MnIn2 (P4/mmm)

MnIn2 was built from MnGa2 (P4/mmm) by replacing Ga by In.

Structure relaxed by r2SCAN in the program VASP. Relaxed separately: PBEsol (VASP) and the machine-learned potential PET-OMat-S.

Computing times, on virtual CPUs of a shared Intel Xeon server
Method | k-points | One run
r2SCAN (VASP) | 9×9×15 | not given
r2SCAN (GPAW) | 9×9×15 | 2.7 min on 8 CPUs
PBEsol (VASP) | 9×9×15 | not given
r2SCAN+SOC (VASP) | 9×9×15 | not given
SCAN (GPAW) | 9×9×15 | 3.2 min on 6 CPUs
RPA@PBEsol (VASP) | n/a | not given
PET-OMat-S | n/a | under 1 s on 1 CPU
PBEsol+DMFT (w2dynamics) | 20×12×12 | not given
One run is the wall time to compute the 3-atom cell from scratch, at fixed geometry with those k-points, plus any analysis of its bands, orbitals and charges, which differs between methods. The RPA's time for a cell covers about twenty starts of its program, on the primitive cell and several k-meshes, which count as one run. DMFT's k-points and times are for primitive cells, which can have fewer atoms, and one run covers its bands and all the iterations of its loop.

A machine-learned potential finds that this structure, once disturbed, distorts and gains at least 14 meV per atom. r2SCAN tends to overstate a metal's moments. The formation energy's elemental references include antiferromagnetic fcc Mn. Bulk MnIn2 was computed with parallel spins. At its relaxed geometry under PBEsol, the lower of two antiparallel starts ends within 15 meV per magnetic atom, so the true order is left open. That test may not hold for r2SCAN, which finds much larger moments.

The crystal is tetragonal (P4/mmm). Its primitive cell in extended XYZ format, in Å:
3
Lattice="4.759 0 0 0 4.759 0 0 0 3.014" pbc="T T T"
Mn 0 0 0
In 0 2.379 1.507
In 2.379 0 1.507

Method | Formation energy (eV/atom) | Spin moment per atom (μB) | Volume per atom (Å³) | Bulk modulus (GPa)
r2SCAN | −0.044 | 1.13 | 22.75 | 49
PBEsol | 0.111 | 0.70 | 20.36 | 79
PET-OMat-S | 0.085 | n/a | 20.16 | 135

It has no band gap in r2SCAN. OFR2 in the program VASP has no result, as it failed a test of convergence. Dynamical mean-field theory (PBEsol+DMFT in w2dynamics; U = 6 eV and J = 0.76 eV on Mn d) describes the paramagnet at 600 K. Such results depend on U and J. The paramagnet is a bad metal, in which d electrons of Mn scatter too strongly to form quasiparticles, so it has no mass enhancement. It has unscreened d moments of up to 3.1 μB.

At 0 K, PBEsol finds no imaginary vibration at the zone centre, though PET-OMat-S finds a vibration that is very soft or unstable. The RPA's numerical error is about 5 meV per atom in a crystal with a clear gap and 15 in one without (40 in a magnetic metal), or at times three times that, so it doesn't resolve smaller differences. Its formation energies count from magnetic elements whose own energies can be 0.1 to 0.2 eV per atom off. In RPA@PBEsol (VASP), at the r2SCAN geometry and so with some strain energy, this crystal's formation energy from the elements is 0.059 eV/atom.